Relaxed structures: InGaBiCl

In InGaBiCl, every Cl atom was replaced by F, Br or I. Each began in the structure of InGaBiCl, and the atoms and the lattice relaxed within its symmetry.

InGaBiBr (P63mc), held on the lattice of InGaBiCl, relaxed in PBE+D3(BJ) (GPAW):
{"group": "P6_3mc", "cell": {"a": 4.767, "c": 12.859}, "sites": [["Bi", "2b", "1/3", "2/3", 0.5888], ["Br", "2b", "1/3", "2/3", 0.8762], ["Ga", "2b", "1/3", "2/3", 0.3725], ["In", "2b", "1/3", "2/3", 0.1625]]}
